Relaxed structures: MnSn2

The amount of Ru in MnSn2 was varied, by putting it in place of one Mn atom in cells of 24 and 12 atoms. In each cell the atoms and the lattice relaxed.

MnSn2 (I4/mcm), spin-polarized, relaxed in optB88-vdW (VASP):
{"group": "I4/mcm", "cell": {"a": 6.625, "c": 5.411}, "sites": [["Mn", "4a", 0, 0, 0.25], ["Sn", "8h", 0.1647, 0.3353, 0]]}

MnSn2 (I4/mcm), spin-polarized, relaxed in HSE06 (our DFT code) (doubtful):
{"group": "I4/mcm", "cell": {"a": 6.913, "c": 5.716}, "sites": [["Mn", "4a", 0, 0, 0.25], ["Sn", "8h", 0.1603, 0.3397, 0]]}

Ru substituting for Mn in MnSn2 (I4/mcm), 12.5% Ru, spin-polarized, relaxed in PBEsol (our DFT code):
{"group": "I422", "cell": {"a": 9.201, "c": 10.703}, "sites": [["Mn", "2b", 0, 0, 0.5], ["Mn", "4c", 0, 0.5, 0], ["Mn", "4d", 0, 0.5, 0.25], ["Mn", "4e", 0, 0, 0.2563], ["Ru", "2a", 0, 0, 0], ["Sn", "16k", 0.0865, 0.2528, 0.3763], ["Sn", "16k", 0.0872, 0.2512, 0.8756]]}

Ru substituting for Mn in MnSn2 (I4/mcm), 12.5% Ru, spin-polarized, relaxed in HSE06 (our DFT code) (doubtful):
{"group": "I422", "cell": {"a": 9.648, "c": 11.365}, "sites": [["Mn", "2b", 0, 0, 0.5], ["Mn", "4c", 0, 0.5, 0], ["Mn", "4d", 0, 0.5, 0.25], ["Mn", "4e", 0, 0, 0.2502], ["Ru", "2a", 0, 0, 0], ["Sn", "16k", 0.0871, 0.2508, 0.3747], ["Sn", "16k", 0.0915, 0.2411, 0.8841]]}

Ru substituting for Mn in MnSn2 (I4/mcm), 25% Ru, spin-polarized, relaxed in PBEsol (our DFT code):
{"group": "P422", "cell": {"a": 6.519, "c": 5.365}, "sites": [["Mn", "1a", 0, 0, 0], ["Mn", "1c", 0.5, 0.5, 0], ["Mn", "1d", 0.5, 0.5, 0.5], ["Ru", "1b", 0, 0, 0.5], ["Sn", "8p", 0.1645, 0.3416, 0.7458]]}

Ru substituting for Mn in MnSn2 (I4/mcm), 25% Ru, spin-polarized, relaxed in optB88-vdW (VASP):
{"group": "P422", "cell": {"a": 6.63, "c": 5.456}, "sites": [["Mn", "1a", 0, 0, 0], ["Mn", "1c", 0.5, 0.5, 0], ["Mn", "1d", 0.5, 0.5, 0.5], ["Ru", "1b", 0, 0, 0.5], ["Sn", "8p", 0.1638, 0.3406, 0.7454]]}

Ru substituting for Mn in MnSn2 (I4/mcm), 25% Ru, spin-polarized, relaxed in HSE06 (our DFT code) (doubtful):
{"group": "P422", "cell": {"a": 6.789, "c": 5.608}, "sites": [["Mn", "1a", 0, 0, 0], ["Mn", "1c", 0.5, 0.5, 0], ["Mn", "1d", 0.5, 0.5, 0.5], ["Ru", "1b", 0, 0, 0.5], ["Sn", "8p", 0.151, 0.3327, 0.736]]}
